Orthorhombic Cu4Zn3 from first principles

The starting structure is a calculated one from the Alexandria database (agm005533589).

We optimised the atoms and lattice with plane-wave r2SCAN in our DFT code, keeping the symmetry. For comparison we relaxed it with the hybrid HSE06 (our DFT code), PBEsol (our DFT code) and the machine-learned potential PET-OMAD-S.

Computing times, on virtual CPUs of a shared AMD EPYC server
Method | k-points | One run
r2SCAN (our DFT code) | 14×14×14 | 98 s on 2 CPUs
r2SCAN (VASP) | 14×14×14 | not given
PBEsol (our DFT code) | 14×14×14 | 1.9 min on 1 CPU
r2SCAN+rVV10 (our DFT code) | 14×14×14 | 59 s on 2 CPUs
HSE06 (our DFT code) | 11×11×11 | 58 s on 16 CPUs
HISS (our DFT code) | 11×11×11 | 52 s on 16 CPUs
PET-OMAD-S | n/a | under 1 s on 1 CPU
One run is the wall time to compute the 7-atom cell from scratch, at fixed geometry with those k-points, plus any analysis of its bands, orbitals and charges, which differs between methods.

HSE06 tends to make a metal's bands too wide and its moments too large, so a GGA is often nearer to measurement. The density of states is a broadened average over interpolated bands, and can be 20% or more from the value at the Fermi level itself. The k-mesh alone can make changes of about 3% in the density of states, so its trend here is hardly resolved.

The crystal is orthorhombic (Immm). Its primitive cell in POSCAR format:
Cu4Zn3
1.0
-2.652 0 0
0 3.5139 0
1.326 -1.7569 -9.2365
Cu Zn
4 3
Direct
0.7146 0.7146 0.4292
0.2854 0.2854 0.5708
0.5718 0.5718 0.1437
0.4282 0.4282 0.8563
0 0 0
0.8544 0.8544 0.7089
0.1456 0.1456 0.2911

At 0 K, PBEsol finds no imaginary vibration at the zone centre.

Formation energy (eV/atom): r2SCAN gives −0.091, HSE06 gives −0.101, PBEsol gives −0.091, PET-OMAD-S gives −0.102
Volume per atom (Å³): r2SCAN gives 12.30, HSE06 gives 12.89, PBEsol gives 12.15, PET-OMAD-S gives 12.13
Bulk modulus (GPa): PBEsol gives 141, PET-OMAD-S gives 128
Density of states at E_F (states/eV per atom): r2SCAN gives 0.26, HSE06 gives 0.23, PBEsol gives 0.27
Shear modulus (GPa): PBEsol gives 44, PET-OMAD-S gives 43
Debye temperature from elasticity (K): PBEsol gives 325, PET-OMAD-S gives 322

It has no band gap in r2SCAN. It has none in HSE06 or HISS either.